Computed properties of Pb2OS (P-4m2)

The starting structure is that of SnO (P4/nmm), with half of the O replaced by S and Sn replaced by Pb in one ordered arrangement.

How was it computed?
Our DFT code relaxed the cell in rVV10, with our DFT code's soft PAW datasets, plane waves to 420 eV, Gaussian smearing of 0.02 eV. That geometry also served for the hybrid r2SCANh (our DFT code) and LAK (VASP).

Computing times, on virtual CPUs of a shared Intel Xeon (Granite Rapids) server
Method | k-points | One run
rVV10 (our DFT code) | 6×6×7 | 31 s on 1 CPU
LAK (VASP) | 6×6×7 | not given
r2SCANh (our DFT code) | 4×4×4 | 1.9 min on 1 CPU
One run is the wall time to compute the 4-atom cell from scratch, at fixed geometry with those k-points, plus any analysis of its bands, orbitals and charges, which differs between methods.

A machine-learned potential finds that this structure, once disturbed, distorts and gains at least 226 meV per atom. Spin-orbit coupling is left out of the properties listed below, though the crystal holds Pb. The formation energy's elemental references include the S8 molecule. The geometry comes from the rVV10 functional, which tends to make lattice constants too large, by up to about 3%.

What does the calculation predict?
Property | Method and value
Band gap (eV) | rVV10 gives 0.18, r2SCANh gives 1.01, LAK gives 0.67
Formation energy (eV/atom) | rVV10 gives −0.624
Volume per atom (Å³) | rVV10 gives 23.64
Harmonic-mean electron mass (m_e) | LAK gives 0.170
Harmonic-mean hole mass (m_e) | LAK gives 1.16
Highest TO phonon at Γ (cm⁻¹) | rVV10 gives 230

Local-orbital LDA in the program SIESTA disagrees on the volume per atom, giving 20.99 Å³.

What is known of its stability?
At 0 K, rVV10 finds it unstable, with imaginary vibration at the zone centre (down to 123i cm⁻¹).

Where are the atoms?
The crystal is tetragonal, P-4m2 (No. 115), with a = 4.748 Å, c = 4.194 Å. Its sites are O 1b (1/2, 1/2, 0); S 1a (0, 0, 0); Pb 2g (0, 1/2, 0.294). Pb has 2 O at 2.67 and 2 S at 2.67 Å.